Relaxed structures: Au6Sn5

Biaxial strain was applied to Au6Sn5 in the (001) plane. Positive strain is tensile. The atoms and the rest of the lattice relaxed, so that the only stress is the imposed one.

Au6Sn5 (C2/c), relaxed in r2SCAN:
{"group": "C2/c", "cell": {"a": 12.036, "b": 7.586, "c": 10.973, "beta": 97.45}, "sites": [["Au", "4a", 0, 0, 0], ["Au", "4e", 0, 0.1743, 0.25], ["Au", "8f", 0.1221, 0.4938, 0.2474], ["Au", "8f", 0.201, 0.004, 0.4006], ["Sn", "4e", 0, 0.1895, 0.75], ["Sn", "8f", 0.0982, 0.3476, 0.4834], ["Sn", "8f", 0.2008, 0.1708, 0.135]]}

Au6Sn5 (C2/c), relaxed in HSE06:
{"group": "C2/c", "cell": {"a": 12.036, "b": 7.639, "c": 10.9, "beta": 98.31}, "sites": [["Au", "4a", 0, 0, 0], ["Au", "4e", 0, 0.1701, 0.25], ["Au", "8f", 0.1186, 0.4898, 0.2386], ["Au", "8f", 0.1996, 0.0025, 0.3982], ["Sn", "4e", 0, 0.1917, 0.75], ["Sn", "8f", 0.0979, 0.3461, 0.4811], ["Sn", "8f", 0.2036, 0.1672, 0.1358]]}

Au6Sn5 (C2/c), -0.75% biaxial strain in the (001) plane, relaxed in r2SCAN:
{"group": "C2/c", "cell": {"a": 12.05, "b": 7.642, "c": 10.909, "beta": 97.68}, "sites": [["Au", "4a", 0, 0, 0], ["Au", "4e", 0, 0.1751, 0.25], ["Au", "8f", 0.1206, 0.4944, 0.2452], ["Au", "8f", 0.2003, 0.0023, 0.3996], ["Sn", "4e", 0, 0.1886, 0.75], ["Sn", "8f", 0.1002, 0.3449, 0.4829], ["Sn", "8f", 0.2016, 0.1708, 0.1357]]}

Au6Sn5 (C2/c), -0.75% biaxial strain in the (001) plane, relaxed in PBEsol:
{"group": "C2/c", "cell": {"a": 11.869, "b": 7.65, "c": 10.803, "beta": 98.68}, "sites": [["Au", "4a", 0, 0, 0], ["Au", "4e", 0, 0.1706, 0.25], ["Au", "8f", 0.1162, 0.4896, 0.2338], ["Au", "8f", 0.1982, 0.0005, 0.8958], ["Sn", "4e", 0, 0.1917, 0.75], ["Sn", "8f", 0.1015, 0.3427, 0.4801], ["Sn", "8f", 0.2046, 0.1662, 0.1358]]}

Au6Sn5 (C2/c), -0.75% biaxial strain in the (001) plane, relaxed in HSE06:
{"group": "C2/c", "cell": {"a": 11.986, "b": 7.679, "c": 10.893, "beta": 98.57}, "sites": [["Au", "4a", 0, 0, 0], ["Au", "4e", 0, 0.1696, 0.75], ["Au", "8f", 0.1173, 0.4893, 0.7365], ["Au", "8f", 0.1992, 0.0006, 0.8973], ["Sn", "4e", 0, 0.1918, 0.25], ["Sn", "8f", 0.0999, 0.3432, 0.9803], ["Sn", "8f", 0.2042, 0.1669, 0.6361]]}

Au6Sn5 (C2/c), +0.75% biaxial strain in the (001) plane, relaxed in r2SCAN:
{"group": "C2/c", "cell": {"a": 12.234, "b": 7.757, "c": 10.575, "beta": 97.23}, "sites": [["Au", "4a", 0, 0, 0], ["Au", "4e", 0, 0.1796, 0.25], ["Au", "8f", 0.1155, 0.4985, 0.2384], ["Au", "8f", 0.1978, 0.0051, 0.8961], ["Sn", "4e", 0, 0.1868, 0.75], ["Sn", "8f", 0.1133, 0.3314, 0.4827], ["Sn", "8f", 0.2047, 0.1702, 0.1397]]}

Au6Sn5 (C2/c), +0.75% biaxial strain in the (001) plane, relaxed in PBEsol:
{"group": "C2/c", "cell": {"a": 12.049, "b": 7.766, "c": 10.524, "beta": 98.52}, "sites": [["Au", "4a", 0, 0, 0], ["Au", "4e", 0, 0.1715, 0.25], ["Au", "8f", 0.1122, 0.4899, 0.2274], ["Au", "8f", 0.1968, 0.0056, 0.8943], ["Sn", "4e", 0, 0.1923, 0.75], ["Sn", "8f", 0.1091, 0.3351, 0.4795], ["Sn", "8f", 0.2073, 0.1656, 0.1397]]}

Au6Sn5 (C2/c), +0.75% biaxial strain in the (001) plane, relaxed in HSE06:
{"group": "C2/c", "cell": {"a": 12.168, "b": 7.795, "c": 10.602, "beta": 98.43}, "sites": [["Au", "4a", 0, 0, 0], ["Au", "4e", 0, 0.1719, 0.25], ["Au", "8f", 0.1129, 0.4908, 0.2287], ["Au", "8f", 0.1974, 0.0054, 0.8952], ["Sn", "4e", 0, 0.1918, 0.75], ["Sn", "8f", 0.1099, 0.3333, 0.4797], ["Sn", "8f", 0.2074, 0.1659, 0.14]]}

Au6Sn5 (C2/c), +1.5% biaxial strain in the (001) plane, relaxed in r2SCAN (doubtful):
{"group": "C2/c", "cell": {"a": 12.328, "b": 7.815, "c": 10.415, "beta": 96.69}, "sites": [["Au", "4a", 0, 0, 0], ["Au", "4e", 0, 0.1829, 0.25], ["Au", "8f", 0.1143, 0.4989, 0.7391], ["Au", "8f", 0.1971, 0.0084, 0.8943], ["Sn", "4e", 0, 0.1854, 0.75], ["Sn", "8f", 0.118, 0.3271, 0.4837], ["Sn", "8f", 0.2048, 0.1712, 0.1408]]}

Au6Sn5 (C2/c), +1.5% biaxial strain in the (001) plane, relaxed in PBEsol:
{"group": "C2/c", "cell": {"a": 12.139, "b": 7.824, "c": 10.38, "beta": 97.99}, "sites": [["Au", "4a", 0, 0, 0], ["Au", "4e", 0, 0.1742, 0.25], ["Au", "8f", 0.1118, 0.4919, 0.2292], ["Au", "8f", 0.1963, 0.0069, 0.893], ["Sn", "4e", 0, 0.1912, 0.75], ["Sn", "8f", 0.1129, 0.3314, 0.481], ["Sn", "8f", 0.2074, 0.1676, 0.1404]]}

Au6Sn5 (C2/c), +1.5% biaxial strain in the (001) plane, relaxed in HSE06:
{"group": "C2/c", "cell": {"a": 12.259, "b": 7.854, "c": 10.451, "beta": 97.87}, "sites": [["Au", "4a", 0, 0, 0], ["Au", "4e", 0, 0.1748, 0.25], ["Au", "8f", 0.1123, 0.4929, 0.2303], ["Au", "8f", 0.1967, 0.0074, 0.8935], ["Sn", "4e", 0, 0.1907, 0.75], ["Sn", "8f", 0.1143, 0.3292, 0.4812], ["Sn", "8f", 0.2073, 0.1677, 0.1407]]}

Au6Sn5 (C2/c), +1.5% biaxial strain in the (001) plane, other dimensions held, relaxed in r2SCAN:
{"group": "C2/c", "cell": {"a": 12.324, "b": 7.815, "c": 10.744, "beta": 97.7}, "sites": [["Au", "4a", 0, 0, 0], ["Au", "4e", 0, 0.1809, 0.75], ["Au", "8f", 0.116, 0.4992, 0.7382], ["Au", "8f", 0.198, 0.0065, 0.3974], ["Sn", "4e", 0, 0.186, 0.25], ["Sn", "8f", 0.1142, 0.3299, 0.9814], ["Sn", "8f", 0.2041, 0.1703, 0.6404]]}

Au6Sn5 (C2/c), +1.5% biaxial strain in the (001) plane, other dimensions held, relaxed in PBEsol:
{"group": "C2/c", "cell": {"a": 12.138, "b": 7.824, "c": 10.671, "beta": 98.91}, "sites": [["Au", "4a", 0, 0, 0], ["Au", "4e", 0, 0.1722, 0.75], ["Au", "8f", 0.1118, 0.4906, 0.7251], ["Au", "8f", 0.1966, 0.0073, 0.3952], ["Sn", "4e", 0, 0.1917, 0.25], ["Sn", "8f", 0.1095, 0.3346, 0.978], ["Sn", "8f", 0.207, 0.165, 0.6407]]}

Au6Sn5 (C2/c), +1.5% biaxial strain in the (001) plane, other dimensions held, relaxed in HSE06:
{"group": "C2/c", "cell": {"a": 12.258, "b": 7.854, "c": 10.758, "beta": 98.89}, "sites": [["Au", "4a", 0, 0, 0], ["Au", "4e", 0, 0.1727, 0.25], ["Au", "8f", 0.1126, 0.4914, 0.2266], ["Au", "8f", 0.1972, 0.0068, 0.896], ["Sn", "4e", 0, 0.1912, 0.75], ["Sn", "8f", 0.1105, 0.3325, 0.4782], ["Sn", "8f", 0.2071, 0.1654, 0.1408]]}
